Relaxed structures: CaLi2

The outermost plane of Ca on both faces of a (10-10) film of CaLi2 was replaced by Sr, Y or Ba. The film has 24 atoms in its cell. They relaxed, at the in-plane lattice that an earlier step gave it.

A (10-10) film of CaLi2, about 11 Å thick, relaxed in PBEsol:
24
Lattice="6.1293 0 0 0 10.0129 0 0 0 21.873" pbc="T T F"
Ca 0 0.582 6.636
Li 3.065 2.503 6.55
Ca 0 4.424 6.636
Li 1.502 7.51 7.536
Li 4.627 7.51 7.536
Li 3.065 0.015 8.327
Li 3.065 4.992 8.327
Li 1.519 2.503 9.118
Li 4.61 2.503 9.118
Ca 0 5.645 10.078
Li 3.065 7.51 10.144
Ca 0 9.374 10.078
Li 0 2.503 11.729
Ca 3.065 0.638 11.795
Ca 3.065 4.368 11.795
Li 1.546 7.51 12.755
Li 4.584 7.51 12.755
Li 0 5.021 13.546
Li 0 9.998 13.546
Li 1.562 2.503 14.337
Li 4.567 2.503 14.337
Ca 3.065 5.589 15.237
Ca 3.065 9.431 15.237
Li 0 7.51 15.323

A (10-10) film of CaLi2, about 11 Å thick, with Sr for the outermost Ca, relaxed in PBEsol:
24
Lattice="6.1293 0 0 0 10.0129 0 0 0 21.7725" pbc="T T F"
Sr 0 0.425 6.293
Sr 0 4.581 6.293
Li 3.065 2.503 6.477
Li 1.544 7.51 7.583
Li 4.585 7.51 7.583
Li 3.065 0.021 8.306
Li 3.065 4.985 8.306
Li 1.508 2.503 9.034
Li 4.622 2.503 9.034
Ca 0 5.64 10.021
Ca 0 9.379 10.021
Li 3.065 7.51 10.138
Li 0 2.503 11.635
Ca 3.065 0.634 11.751
Ca 3.065 4.372 11.751
Li 1.557 7.51 12.739
Li 4.572 7.51 12.739
Li 0 5.028 13.467
Li 0 9.992 13.467
Li 1.52 2.503 14.189
Li 4.609 2.503 14.189
Li 0 7.51 15.295
Sr 3.065 5.432 15.48
Sr 3.065 9.588 15.48

A (10-10) film of CaLi2, about 11 Å thick, with Y for the outermost Ca, relaxed in PBEsol:
24
Lattice="6.1293 0 0 0 10.0129 0 0 0 21.7725" pbc="T T F"
Li 3.065 2.503 6.517
Y 0 0.809 6.824
Y 0 4.197 6.824
Li 1.463 7.51 7.397
Li 4.666 7.51 7.397
Li 3.065 0.024 8.269
Li 3.065 4.983 8.269
Li 1.517 2.503 9.118
Li 4.612 2.503 9.118
Ca 0 5.639 10.008
Li 3.065 7.51 10.015
Ca 0 9.38 10.008
Ca 3.065 0.632 11.764
Li 0 2.503 11.757
Ca 3.065 4.374 11.764
Li 1.548 7.51 12.655
Li 4.582 7.51 12.655
Li 0 5.03 13.503
Li 0 9.989 13.503
Li 1.601 2.503 14.375
Li 4.528 2.503 14.375
Y 3.065 5.816 14.948
Y 3.065 9.203 14.948
Li 0 7.51 15.256

A (10-10) film of CaLi2, about 11 Å thick, with Ba for the outermost Ca, relaxed in PBEsol:
24
Lattice="6.1293 0 0 0 10.0129 0 0 0 21.7725" pbc="T T F"
Ba 0 0.317 6.088
Ba 0 4.689 6.088
Li 3.065 2.503 6.515
Li 1.581 7.51 7.64
Li 4.549 7.51 7.64
Li 3.065 0.031 8.34
Li 3.065 4.976 8.34
Li 1.491 2.503 9.027
Li 4.638 2.503 9.027
Ca 0 5.635 10.005
Ca 0 9.384 10.005
Li 3.065 7.51 10.16
Li 0 2.503 11.613
Ca 3.065 0.629 11.767
Ca 3.065 4.378 11.767
Li 1.574 7.51 12.746
Li 4.556 7.51 12.746
Li 0 5.037 13.433
Li 0 9.982 13.433
Li 1.484 2.503 14.133
Li 4.645 2.503 14.133
Li 0 7.51 15.257
Ba 3.065 5.324 15.684
Ba 3.065 9.695 15.684
